Trigonal NdFe6Te8 from first principles

The starting structure is that of NdMo6Se8 (R-3), with Mo replaced by Fe, and Se replaced by Te.

Method
VASP relaxed the atoms and the lattice in PBE, with PBE PAW potentials (Fe_pv, Te, Nd_3), a 520 eV cutoff, Gaussian smearing of 0.05 eV and 3×3×3 k-points along the computed cell's own vectors. The spins are collinear and spin–orbit coupling is left out, so no moment has an orbital part. An atom's moment is the part within a sphere round it, so the atoms' moments needn't add up to the cell's. In a test, such moments on V to Ni lay typically 0.2 to 0.4 μB from measured ordered moments. In a test, a search of spin orders like the one below ended with antiparallel spins for three in four known antiferromagnets, and with parallel ones for seven in eight ferromagnets.

Computing times, on virtual CPUs of a shared Intel Xeon server
Method | k-points | Work | Runs | Total CPU time
PBE (VASP) | 3×3×3 | 1 cell of 15 atoms, relaxed | 6 | 62 min
A total includes any relaxation, mostly from another method's geometry, and further runs for band edges, spin states, other properties or references, whose cells and meshes can differ.

The 4f electrons of Nd are frozen in the core, as in Nd³⁺, so no computed moment includes theirs. By Hund's rules the free ion has 3.27 μB, from spin and orbit together, and a crystal's field can lower that. The PBE formation energy is against the pure elements, each relaxed by the same method. It includes the fitted corrections of Wang et al. (2021) that the Materials Project uses: −0.422 eV for each Te. In a test on known compounds, such values lay typically 0.05 eV per atom from measured enthalpies, and over 0.18 in one case of ten. It doesn't show whether the crystal is stable against other compounds.

Structure
The crystal is trigonal (R-3). Its 15-atom cell in POSCAR format:
NdFe6Te8
1.0
4.8718 2.8128 4.1292
-4.8718 2.8128 4.1292
0 -5.6255 4.1292
Fe Te Nd
6 8 1
Direct
0.5794 0.4344 0.7391
0.7391 0.5794 0.4344
0.4344 0.7391 0.5794
0.4206 0.5656 0.2609
0.2609 0.4206 0.5656
0.5656 0.2609 0.4206
0.7517 0.7517 0.7517
0.2483 0.2483 0.2483
0.6051 0.8936 0.2487
0.2487 0.6051 0.8936
0.8936 0.2487 0.6051
0.3949 0.1064 0.7513
0.7513 0.3949 0.1064
0.1064 0.7513 0.3949
0 0 0

Spin moments in μB, without the 4f electrons of Nd, in the same order of atoms:
PBE: 2.24 2.24 2.24 2.24 2.24 2.24 −0.12 −0.12 −0.06 −0.06 −0.06 −0.06 −0.06 −0.06 0.12

Results
Net spin moment of the 15-atom cell, without the 4f electrons of Nd: PBE gives 13.02 μB
Formation energy: PBE gives −0.422 eV/atom
Volume: PBE gives 22.63 Å³ per atom

In PBE the state given has parallel spins, and no gap or one of under 0.1 eV. Its spins started with sizes of 5 μB on Fe. The crystal was first relaxed from a start with parallel spins, and two other patterns of signs were then tried at that geometry. The first state is the one given. The nearest other had antiparallel spins that don't cancel, with a net moment of 9.20 μB for this cell, and lay 90 meV per atom of Fe above it. An order that wasn't tried may lie lower. The relaxation kept the symmetry of the atoms and their starting spins. Any distortions of under 0.02 Å were then averaged out.